Computed properties of La2Pd4AsP3 (Amm2)

La2Pd4AsP3 was built from LaPd2As2 (I4/mmm) by replacing 75% of the As by P in an ordered pattern.

Method
Structure relaxed by r2SCAN in our DFT code. Relaxed separately: LDA (Quantum ESPRESSO) and the machine-learned potential SevenNet-0.

Computing times, on virtual CPUs of a shared Intel Xeon (Granite Rapids) server
Method | k-points | One run
r2SCAN (our DFT code) | 6×6×5 | 3.5 min on 1 CPU
r2SCAN (VASP) | 6×6×5 | not given
LDA (Quantum ESPRESSO) | 6×6×5 | not given
LAK (VASP) | 6×6×5 | not given
SevenNet-0 | n/a | under 1 s on 1 CPU
One run is the wall time to compute the 10-atom cell from scratch, at fixed geometry with those k-points, plus any analysis of its bands, orbitals and charges, which differs between methods.

The density of states is a broadened average over interpolated bands, and can be 20% or more from the value at the Fermi level itself. The formation energy's elemental references include orthorhombic P.

Structure
The crystal is orthorhombic (Amm2). Its primitive cell in fractional coordinates:
a, b, c = 5.85, 5.85, 6.021 Å; α, β, γ = 90°, 90°, 61.69°
P 0.6265 0.6265 0
P 0.1143 0.1143 0.5
P 0.8897 0.8897 0.5
As 0.3875 0.3875 0
Pd 0.5024 0.9885 0.2606
Pd 0.9885 0.5024 0.7394
Pd 0.9885 0.5024 0.2606
Pd 0.5024 0.9885 0.7394
La 0.001 0.001 0
La 0.4994 0.4994 0.5

Properties
Formation energy (eV/atom): r2SCAN gives −1.070, LDA gives −1.044, SevenNet-0 gives −0.996
Volume per atom (Å³): r2SCAN gives 18.14, LDA gives 17.28, SevenNet-0 gives 18.43
Density of states within 0.4 eV of E_F (states/eV per atom): r2SCAN gives 0.30, LDA gives 0.31

It has no band gap in r2SCAN.

Stability
At 0 K, SevenNet-0 finds it unstable against strain.